Relaxed structures: PtAuZn2Ge2

In PtAuZn2Ge2, every Pt atom was replaced by Ni, Cu, Pd or Ir. Each began in the structure of PtAuZn2Ge2, and the atoms and the lattice relaxed within its symmetry.

PtAuZn2Ge2 (R3m), relaxed in PBE (SIESTA):
{"group": "R3m", "cell": {"a": 4.288, "c": 21.471}, "sites": [["Au", "3a", 0, 0, 0.4998], ["Ge", "3a", 0, 0, 0.3717], ["Ge", "3a", 0, 0, 0.881], ["Pt", "3a", 0, 0, 0.0003], ["Zn", "3a", 0, 0, 0.1207], ["Zn", "3a", 0, 0, 0.6265]]}

NiAuZn2Ge2 (R3m), relaxed in PBE (SIESTA):
{"group": "R3m", "cell": {"a": 4.116, "c": 21.325}, "sites": [["Au", "3a", 0, 0, 0.4999], ["Ge", "3a", 0, 0, 0.111], ["Ge", "3a", 0, 0, 0.6331], ["Ni", "3a", 0, 0, 0.9998], ["Zn", "3a", 0, 0, 0.3691], ["Zn", "3a", 0, 0, 0.8871]]}

CuAuZn2Ge2 (R3m), relaxed in PBE (SIESTA):
{"group": "R3m", "cell": {"a": 4.21, "c": 21.087}, "sites": [["Au", "3a", 0, 0, 0.4999], ["Cu", "3a", 0, 0, 0.9999], ["Ge", "3a", 0, 0, 0.1171], ["Ge", "3a", 0, 0, 0.6296], ["Zn", "3a", 0, 0, 0.3705], ["Zn", "3a", 0, 0, 0.8829]]}

PdAuZn2Ge2 (R3m), relaxed in PBE (SIESTA):
{"group": "R3m", "cell": {"a": 4.271, "c": 21.499}, "sites": [["Au", "3a", 0, 0, 0.4999], ["Ge", "3a", 0, 0, 0.3722], ["Ge", "3a", 0, 0, 0.881], ["Pd", "3a", 0, 0, 0.0003], ["Zn", "3a", 0, 0, 0.1197], ["Zn", "3a", 0, 0, 0.627]]}

IrAuZn2Ge2 (R3m), relaxed in PBE (SIESTA):
{"group": "R3m", "cell": {"a": 4.271, "c": 21.257}, "sites": [["Au", "3a", 0, 0, 0.4997], ["Ge", "3a", 0, 0, 0.3668], ["Ge", "3a", 0, 0, 0.8828], ["Ir", "3a", 0, 0, 0.0014], ["Zn", "3a", 0, 0, 0.1217], ["Zn", "3a", 0, 0, 0.6276]]}

NiAuZn2Ge2 (R3m), held on the lattice of PtAuZn2Ge2, relaxed in PBEsol (VASP):
{"group": "R3m", "cell": {"a": 4.218, "c": 20.931}, "sites": [["Au", "3a", 0, 0, 0.5001], ["Ge", "3a", 0, 0, 0.1134], ["Ge", "3a", 0, 0, 0.6349], ["Ni", "3a", 0, 0, 0.0003], ["Zn", "3a", 0, 0, 0.367], ["Zn", "3a", 0, 0, 0.8842]]}

NiAuZn2Ge2 (R3m), held on the lattice of PtAuZn2Ge2, relaxed in PBE (SIESTA):
{"group": "R3m", "cell": {"a": 4.292, "c": 21.427}, "sites": [["Au", "3a", 0, 0, 0.5002], ["Ge", "3a", 0, 0, 0.1125], ["Ge", "3a", 0, 0, 0.6357], ["Ni", "3a", 0, 0, 0.0002], ["Zn", "3a", 0, 0, 0.3666], ["Zn", "3a", 0, 0, 0.8848]]}
